Relaxed structures: MnCo5Ga2

Biaxial strain was applied to MnCo5Ga2 in the (110) plane. Positive strain is tensile. Indices refer to the conventional cell of the ordered crystal (I4/mmm). On the tetragonal axes of the simpler crystal in which Mn and Co aren't told apart, (110) is of the type {100}. The atoms and the rest of the lattice relaxed, so that the only stress is the imposed one.

MnCo5Ga2 (I4/mmm), spin-polarized, relaxed in PBEsol (GPAW):
{"group": "I4/mmm", "cell": {"a": 4.016, "c": 11.268}, "sites": [["Co", "2b", 0, 0, 0.5], ["Co", "8g", 0, 0.5, 0.1207], ["Ga", "4e", 0, 0, 0.2503], ["Mn", "2a", 0, 0, 0]]}

MnCo5Ga2 (I4/mmm), -2% biaxial strain in the (110) plane, spin-polarized, relaxed in PBEsol (GPAW):
{"group": "Fmmm", "cell": {"a": 5.566, "b": 5.85, "c": 11.042}, "sites": [["Co", "4b", 0, 0, 0.5], ["Co", "16j", 0.25, 0.25, 0.1211], ["Ga", "8i", 0, 0, 0.2506], ["Mn", "4a", 0, 0, 0]]}

MnCo5Ga2 (I4/mmm), -1% biaxial strain in the (110) plane, spin-polarized, relaxed in PBEsol (GPAW):
{"group": "Fmmm", "cell": {"a": 5.622, "b": 5.761, "c": 11.155}, "sites": [["Co", "4b", 0, 0, 0.5], ["Co", "16j", 0.25, 0.25, 0.1209], ["Ga", "8i", 0, 0, 0.2505], ["Mn", "4a", 0, 0, 0]]}

MnCo5Ga2 (I4/mmm), +1% biaxial strain in the (110) plane, spin-polarized, relaxed in PBEsol (GPAW):
{"group": "Fmmm", "cell": {"a": 5.603, "b": 5.736, "c": 11.38}, "sites": [["Co", "4b", 0, 0, 0.5], ["Co", "16j", 0.25, 0.25, 0.1205], ["Ga", "8i", 0, 0, 0.2502], ["Mn", "4a", 0, 0, 0]]}

MnCo5Ga2 (I4/mmm), +2% biaxial strain in the (110) plane, spin-polarized, relaxed in PBEsol (GPAW):
{"group": "Fmmm", "cell": {"a": 5.53, "b": 5.793, "c": 11.493}, "sites": [["Co", "4b", 0, 0, 0.5], ["Co", "16j", 0.25, 0.25, 0.1204], ["Ga", "8i", 0, 0, 0.2501], ["Mn", "4a", 0, 0, 0]]}

MnCo5Ga2 (I4/mmm), +2% biaxial strain in the (110) plane, other dimensions held, spin-polarized, relaxed in PBEsol (GPAW):
{"group": "Fmmm", "cell": {"a": 5.679, "b": 5.793, "c": 11.493}, "sites": [["Co", "4b", 0, 0, 0.5], ["Co", "16j", 0.25, 0.25, 0.1202], ["Ga", "8i", 0, 0, 0.25], ["Mn", "4a", 0, 0, 0]]}
